Relaxed structures: TiNbGe2

Shear strain was applied to TiNbGe2 between [010] and [001]. The strain is the decrease of the right angle between them, in hundredths of a radian. Indices refer to the conventional cell of the ordered crystal (Cmmm). Only the atoms relaxed in the strained cells.

TiNbGe2 (Cmmm), +1.2% shear strain between [010] and [001], relaxed in PBEsol (VASP):
{"group": "C2/m", "cell": {"a": 4.696, "b": 3.601, "c": 7.589, "beta": 90.69}, "sites": [["Ge", "4i", 0.0044, 0, 0.243], ["Nb", "2d", 0, 0.5, 0.5], ["Ti", "2b", 0, 0.5, 0]]}

TiNbGe2 (Cmmm), +2.4% shear strain between [010] and [001], relaxed in PBEsol (VASP):
{"group": "C2/m", "cell": {"a": 4.696, "b": 3.601, "c": 7.589, "beta": 91.38}, "sites": [["Ge", "4i", 0.0091, 0, 0.2429], ["Nb", "2d", 0, 0.5, 0.5], ["Ti", "2b", 0, 0.5, 0]]}

TiNbGe2 (Cmmm), +3.6% shear strain between [010] and [001], relaxed in PBEsol (VASP):
{"group": "C2/m", "cell": {"a": 4.697, "b": 3.601, "c": 7.59, "beta": 92.06}, "sites": [["Ge", "4i", 0.0123, 0, 0.2428], ["Nb", "2d", 0, 0.5, 0.5], ["Ti", "2b", 0, 0.5, 0]]}
